Relaxed structures: Cs2CaCd2Se4

Biaxial strain was applied to Cs2CaCd2Se4 in the (010) plane. Positive strain is tensile. Indices refer to the conventional cell of the ordered crystal (C2/m). The atoms and the rest of the lattice relaxed, so that the only stress is the imposed one.

Cs2CaCd2Se4 (C2/m), -1% biaxial strain in the (010) plane, relaxed in r2SCAN:
{"group": "C2/m", "cell": {"a": 16.397, "b": 4.412, "c": 8.372, "beta": 107.96}, "sites": [["Ca", "2a", 0, 0, 0], ["Cd", "4i", 0.1684, 0.5, 0.9768], ["Cs", "4i", 0.1268, 0, 0.5484], ["Se", "4i", 0.0148, 0.5, 0.7706], ["Se", "4i", 0.2023, 0, 0.1722]]}

Cs2CaCd2Se4 (C2/m), -1% biaxial strain in the (010) plane, relaxed in PBEsol:
{"group": "C2/m", "cell": {"a": 16.107, "b": 4.357, "c": 8.231, "beta": 107.91}, "sites": [["Ca", "2a", 0, 0, 0], ["Cd", "4i", 0.1681, 0.5, 0.9771], ["Cs", "4i", 0.1266, 0, 0.5515], ["Se", "4i", 0.0129, 0.5, 0.7668], ["Se", "4i", 0.2023, 0, 0.1759]]}

Cs2CaCd2Se4 (C2/m), -2% biaxial strain in the (010) plane, relaxed in r2SCAN:
{"group": "C2/m", "cell": {"a": 16.232, "b": 4.443, "c": 8.287, "beta": 107.96}, "sites": [["Ca", "2a", 0, 0, 0], ["Cd", "4i", 0.1679, 0.5, 0.978], ["Cs", "4i", 0.1273, 0, 0.5502], ["Se", "4i", 0.0133, 0.5, 0.7688], ["Se", "4i", 0.2021, 0, 0.1727]]}

Cs2CaCd2Se4 (C2/m), -2% biaxial strain in the (010) plane, relaxed in PBEsol:
{"group": "C2/m", "cell": {"a": 15.944, "b": 4.387, "c": 8.147, "beta": 107.91}, "sites": [["Ca", "2a", 0, 0, 0], ["Cd", "4i", 0.1675, 0.5, 0.9785], ["Cs", "4i", 0.1271, 0, 0.5533], ["Se", "4i", 0.0114, 0.5, 0.7652], ["Se", "4i", 0.2022, 0, 0.1766]]}

Cs2CaCd2Se4 (C2/m), -3% biaxial strain in the (010) plane, relaxed in r2SCAN:
{"group": "C2/m", "cell": {"a": 16.066, "b": 4.475, "c": 8.203, "beta": 107.96}, "sites": [["Ca", "2a", 0, 0, 0], ["Cd", "4i", 0.1673, 0.5, 0.9795], ["Cs", "4i", 0.1278, 0, 0.5522], ["Se", "4i", 0.0117, 0.5, 0.7671], ["Se", "4i", 0.202, 0, 0.173]]}

Cs2CaCd2Se4 (C2/m), -3% biaxial strain in the (010) plane, relaxed in PBEsol:
{"group": "C2/m", "cell": {"a": 15.781, "b": 4.42, "c": 8.064, "beta": 107.91}, "sites": [["Ca", "2a", 0, 0, 0], ["Cd", "4i", 0.1668, 0.5, 0.9802], ["Cs", "4i", 0.1276, 0, 0.5554], ["Se", "4i", 0.0096, 0.5, 0.7635], ["Se", "4i", 0.2023, 0, 0.177]]}

Cs2CaCd2Se4 (C2/m), -3% biaxial strain in the (010) plane, other dimensions held, relaxed in r2SCAN:
{"group": "C2/m", "cell": {"a": 16.066, "b": 4.385, "c": 8.203, "beta": 107.96}, "sites": [["Ca", "2a", 0, 0, 0], ["Cd", "4i", 0.1677, 0.5, 0.9777], ["Cs", "4i", 0.1278, 0, 0.5507], ["Se", "4i", 0.0122, 0.5, 0.7662], ["Se", "4i", 0.2021, 0, 0.1759]]}

Cs2CaCd2Se4 (C2/m), -3% biaxial strain in the (010) plane, other dimensions held, relaxed in PBEsol:
{"group": "C2/m", "cell": {"a": 15.781, "b": 4.329, "c": 8.064, "beta": 107.91}, "sites": [["Ca", "2a", 0, 0, 0], ["Cd", "4i", 0.1674, 0.5, 0.9781], ["Cs", "4i", 0.1275, 0, 0.5538], ["Se", "4i", 0.0103, 0.5, 0.7626], ["Se", "4i", 0.2023, 0, 0.1801]]}
